Relaxed structures: TiNbF6

In TiNbF6, every Ti atom was replaced by Zr or Hf. Each began in the structure of TiNbF6, and the atoms and the lattice relaxed within its symmetry.

TiNbF6 (Fm-3m), spin-polarized, relaxed in WC (Quantum ESPRESSO):
{"group": "Fm-3m", "cell": {"a": 8.029}, "sites": [["F", "24e", 0, 0, 0.2451], ["Nb", "4b", 0, 0, 0.5], ["Ti", "4a", 0, 0, 0]]}

ZrNbF6 (Fm-3m), relaxed in WC (Quantum ESPRESSO):
{"group": "Fm-3m", "cell": {"a": 8.277}, "sites": [["F", "24e", 0, 0, 0.2496], ["Nb", "4b", 0, 0, 0.5], ["Zr", "4a", 0, 0, 0]]}

HfNbF6 (Fm-3m), relaxed in r2SCAN (our DFT code):
{"group": "Fm-3m", "cell": {"a": 8.307}, "sites": [["F", "24e", 0, 0, 0.2437], ["Hf", "4a", 0, 0, 0], ["Nb", "4b", 0, 0, 0.5]]}

HfNbF6 (Fm-3m), relaxed in PBEsol (our DFT code):
{"group": "Fm-3m", "cell": {"a": 8.259}, "sites": [["F", "24e", 0, 0, 0.2456], ["Hf", "4a", 0, 0, 0], ["Nb", "4b", 0, 0, 0.5]]}

HfNbF6 (Fm-3m), relaxed in WC (Quantum ESPRESSO):
{"group": "Fm-3m", "cell": {"a": 8.258}, "sites": [["F", "24e", 0, 0, 0.2451], ["Hf", "4a", 0, 0, 0], ["Nb", "4b", 0, 0, 0.5]]}

ZrNbF6 (Fm-3m), held on the lattice of TiNbF6, relaxed in r2SCAN (our DFT code):
{"group": "Fm-3m", "cell": {"a": 8.051}, "sites": [["F", "24e", 0, 0, 0.2496], ["Nb", "4b", 0, 0, 0.5], ["Zr", "4a", 0, 0, 0]]}

ZrNbF6 (Fm-3m), held on the lattice of TiNbF6, relaxed in PBEsol (our DFT code):
{"group": "Fm-3m", "cell": {"a": 8.019}, "sites": [["F", "24e", 0, 0, 0.2503], ["Nb", "4b", 0, 0, 0.5], ["Zr", "4a", 0, 0, 0]]}

ZrNbF6 (Fm-3m), held on the lattice of TiNbF6, relaxed in WC (Quantum ESPRESSO):
{"group": "Fm-3m", "cell": {"a": 8.029}, "sites": [["F", "24e", 0, 0, 0.2503], ["Nb", "4b", 0, 0, 0.5], ["Zr", "4a", 0, 0, 0]]}
